Relaxed structures: NbMoAl6

Films of NbMoAl6 with (010) faces were cut to different thicknesses. Each has the bulk's composition, and bare surfaces. Indices refer to the conventional cell of the ordered crystal (C2/m). On the tetragonal axes of the simpler crystal in which Nb and Mo aren't told apart, (010) is of the type {100}. The in-plane lattice was held at the bulk's, and all atoms relaxed.

NbMoAl6 (C2/m), spin-polarized, relaxed in r2SCAN:
{"group": "C2/m", "cell": {"a": 9.227, "b": 3.888, "c": 7.494, "beta": 113.96}, "sites": [["Al", "4i", 0.0019, 0.5, 0.7427], ["Al", "4i", 0.2492, 0, 0.3765], ["Al", "4i", 0.25, 0.5, 0.1269], ["Mo", "2c", 0, 0, 0.5], ["Nb", "2a", 0, 0, 0]]}

NbMoAl6 (C2/m), spin-polarized, relaxed in PBEsol:
{"group": "C2/m", "cell": {"a": 9.222, "b": 3.871, "c": 7.482, "beta": 113.94}, "sites": [["Al", "4i", 0.0015, 0.5, 0.7431], ["Al", "4i", 0.2489, 0, 0.3762], ["Al", "4i", 0.2498, 0.5, 0.1266], ["Mo", "2c", 0, 0, 0.5], ["Nb", "2a", 0, 0, 0]]}

The (010) surface of NbMoAl6 (C2/m), 3.9 Å film, spin-polarized, relaxed in r2SCAN:
16
Lattice="9.2273 -0.002 0 -3.0404 6.8478 0 0 0 14.935" pbc="T T F"
Al 1.992 0.834 6.503
Al 5.719 2.492 6.526
Nb 3.093 3.423 6.477
Al 0.468 4.353 6.526
Al 4.195 6.012 6.503
Al -0.66 1.744 6.588
Al 6.847 5.101 6.588
Mo 4.614 -0.001 6.651
Al 3.753 1.678 8.347
Mo -1.52 3.424 8.284
Al 2.434 5.167 8.347
Al 6.602 0.928 8.409
Al 1.102 2.589 8.432
Al 5.085 4.256 8.432
Al -0.415 5.917 8.409
Nb 0 0 8.458

The (010) surface of NbMoAl6 (C2/m), 3.9 Å film, spin-polarized, relaxed in PBEsol:
16
Lattice="9.2211 0.002 0 -3.0354 6.8381 0 0 0 14.935" pbc="T T F"
Al 2.009 0.833 6.507
Al 5.715 2.48 6.509
Nb 3.093 3.42 6.505
Al 0.47 4.36 6.509
Al 4.177 6.007 6.507
Al -0.666 1.73 6.57
Al 6.851 5.111 6.57
Mo 4.611 0.001 6.695
Mo -1.518 3.419 8.24
Nb 0 0 8.43
Al 6.599 0.942 8.426
Al 3.758 1.69 8.365
Al 1.084 2.587 8.428
Al 5.102 4.253 8.428
Al 2.427 5.15 8.365
Al -0.413 5.899 8.426

The (010) surface of NbMoAl6 (C2/m), 5.8 Å film, spin-polarized, relaxed in r2SCAN:
24
Lattice="9.2273 -0.002 0 -3.0404 6.8478 0 0 0 16.8699" pbc="T T F"
Al 2.034 0.818 6.492
Al 5.712 2.455 6.479
Nb 3.093 3.423 6.541
Al 0.475 4.391 6.479
Al 4.153 6.028 6.492
Al -0.649 1.805 6.557
Al 6.836 5.04 6.557
Mo 4.614 -0.001 6.7
Nb 0 0 8.435
Al 6.549 0.882 8.435
Al 3.833 1.7 8.435
Al 1.181 2.603 8.435
Mo -1.52 3.424 8.435
Al 5.006 4.243 8.435
Al 2.353 5.146 8.435
Al -0.362 5.964 8.435
Mo 4.614 -0.001 10.17
Al -0.649 1.805 10.313
Nb 3.093 3.423 10.329
Al 6.836 5.04 10.313
Al 2.034 0.818 10.378
Al 5.712 2.455 10.391
Al 0.475 4.391 10.391
Al 4.153 6.028 10.378

The (010) surface of NbMoAl6 (C2/m), 5.8 Å film, spin-polarized, relaxed in PBEsol:
24
Lattice="9.2211 0.002 0 -3.0354 6.8381 0 0 0 16.8699" pbc="T T F"
Al 2.038 0.824 6.491
Al 5.701 2.454 6.472
Al 0.484 4.386 6.472
Al 4.148 6.016 6.491
Al -0.661 1.797 6.559
Nb 3.093 3.42 6.559
Al 6.846 5.043 6.559
Mo 4.611 0.001 6.715
Nb 0 0 8.435
Al 6.546 0.887 8.435
Al 3.832 1.704 8.435
Al 1.176 2.6 8.435
Mo -1.518 3.419 8.435
Al 5.01 4.24 8.435
Al 2.354 5.136 8.435
Al -0.36 5.953 8.435
Mo 4.611 0.001 10.155
Al -0.661 1.797 10.31
Nb 3.093 3.42 10.311
Al 6.846 5.043 10.31
Al 2.038 0.824 10.379
Al 5.701 2.454 10.398
Al 0.484 4.386 10.398
Al 4.148 6.016 10.379

The (010) surface of NbMoAl6 (C2/m), 7.7 Å film, spin-polarized, relaxed in r2SCAN:
32
Lattice="9.2273 -0.002 0 -3.0404 6.8478 0 0 0 18.8049" pbc="T T F"
Al 2.019 0.831 6.507
Al -0.666 1.814 6.541
Al 5.713 2.466 6.483
Al 0.474 4.38 6.483
Al 6.853 5.032 6.541
Al 4.168 6.015 6.507
Nb 3.093 3.423 6.577
Mo 4.614 -0.001 6.746
Nb 0 0 8.418
Al 6.557 0.881 8.425
Al 1.155 2.584 8.416
Al 5.032 4.262 8.416
Al -0.37 5.964 8.425
Al 3.838 1.696 8.46
Mo -1.52 3.424 8.475
Al 2.349 5.15 8.46
Mo 4.614 -0.001 10.33
Al -0.745 1.727 10.345
Al 6.931 5.119 10.345
Al 1.939 0.839 10.389
Al 5.764 2.539 10.38
Nb 3.093 3.423 10.387
Al 0.423 4.306 10.38
Al 4.248 6.007 10.389
Mo -1.52 3.424 12.059
Nb 0 0 12.227
Al 6.608 0.955 12.322
Al 3.759 1.609 12.264
Al 1.074 2.592 12.298
Al 5.113 4.253 12.298
Al 2.428 5.237 12.264
Al -0.421 5.89 12.322

The (010) surface of NbMoAl6 (C2/m), 7.7 Å film, spin-polarized, relaxed in PBEsol:
32
Lattice="9.2211 0.002 0 -3.0354 6.8381 0 0 0 18.8049" pbc="T T F"
Al 2.023 0.838 6.506
Al -0.68 1.81 6.537
Al 5.699 2.463 6.476
Al 0.487 4.377 6.476
Al 6.865 5.03 6.537
Al 4.162 6.002 6.506
Nb 3.093 3.42 6.608
Mo 4.611 0.001 6.766
Nb 0 0 8.415
Al 6.553 0.885 8.426
Al 1.152 2.582 8.416
Al 5.033 4.258 8.416
Al -0.367 5.955 8.426
Al 3.835 1.695 8.475
Mo -1.518 3.419 8.481
Al 2.35 5.145 8.475
Mo 4.611 0.001 10.323
Al -0.742 1.725 10.329
Al 6.928 5.115 10.329
Al 1.941 0.838 10.388
Al 5.761 2.537 10.379
Nb 3.093 3.42 10.39
Al 0.425 4.303 10.379
Al 4.245 6.002 10.388
Mo -1.518 3.419 12.039
Nb 0 0 12.197
Al 6.615 0.959 12.329
Al 3.773 1.61 12.267
Al 1.07 2.582 12.299
Al 5.116 4.258 12.299
Al 2.413 5.23 12.267
Al -0.429 5.881 12.329

The (010) surface of NbMoAl6 (C2/m), 9.7 Å film, spin-polarized, relaxed in r2SCAN:
40
Lattice="9.2273 -0.002 0 -3.0404 6.8478 0 0 0 20.7398" pbc="T T F"
Al 2.011 0.83 6.503
Al -0.66 1.819 6.524
Al 5.721 2.471 6.464
Al 0.466 4.375 6.464
Al 6.847 5.027 6.524
Al 4.176 6.016 6.503
Nb 3.093 3.423 6.59
Mo 4.614 -0.001 6.75
Al 6.556 0.883 8.428
Al 1.159 2.587 8.412
Al 5.028 4.258 8.412
Al -0.369 5.963 8.428
Nb 0 0 8.464
Al 3.845 1.694 8.46
Mo -1.52 3.424 8.533
Al 2.342 5.151 8.46
Mo 4.614 -0.001 10.37
Al 1.94 0.854 10.37
Al -0.744 1.731 10.37
Al 5.772 2.558 10.37
Nb 3.093 3.423 10.37
Al 0.415 4.288 10.37
Al 6.931 5.115 10.37
Al 4.246 5.992 10.37
Mo -1.52 3.424 12.207
Nb 0 0 12.276
Al 6.556 0.883 12.312
Al 3.845 1.694 12.28
Al 1.159 2.587 12.327
Al 5.028 4.258 12.327
Al 2.342 5.151 12.28
Al -0.369 5.963 12.312
Mo 4.614 -0.001 13.99
Nb 3.093 3.423 14.15
Al 2.011 0.83 14.237
Al -0.66 1.819 14.216
Al 6.847 5.027 14.216
Al 4.176 6.016 14.237
Al 5.721 2.471 14.275
Al 0.466 4.375 14.275

The (010) surface of NbMoAl6 (C2/m), 9.7 Å film, spin-polarized, relaxed in PBEsol:
40
Lattice="9.2211 0.002 0 -3.0354 6.8381 0 0 0 20.7398" pbc="T T F"
Al 2.019 0.835 6.504
Al -0.671 1.813 6.531
Al 5.705 2.466 6.461
Al 0.48 4.374 6.461
Al 6.856 5.027 6.531
Al 4.167 6.005 6.504
Nb 3.093 3.42 6.621
Mo 4.611 0.001 6.776
Al 6.555 0.887 8.431
Al 1.156 2.584 8.414
Al 5.03 4.256 8.414
Al -0.369 5.953 8.431
Nb 0 0 8.47
Al 3.845 1.695 8.475
Mo -1.518 3.419 8.538
Al 2.341 5.145 8.475
Mo 4.611 0.001 10.37
Al 1.936 0.853 10.37
Al -0.744 1.726 10.37
Al 5.773 2.56 10.37
Nb 3.093 3.42 10.37
Al 0.413 4.28 10.37
Al 6.93 5.114 10.37
Al 4.25 5.987 10.37
Mo -1.518 3.419 12.201
Nb 0 0 12.27
Al 6.555 0.887 12.309
Al 3.845 1.695 12.265
Al 1.156 2.584 12.326
Al 5.03 4.256 12.326
Al 2.341 5.145 12.265
Al -0.369 5.953 12.309
Mo 4.611 0.001 13.964
Nb 3.093 3.42 14.119
Al 2.019 0.835 14.236
Al -0.671 1.813 14.208
Al 6.856 5.027 14.208
Al 4.167 6.005 14.236
Al 5.705 2.466 14.279
Al 0.48 4.374 14.279
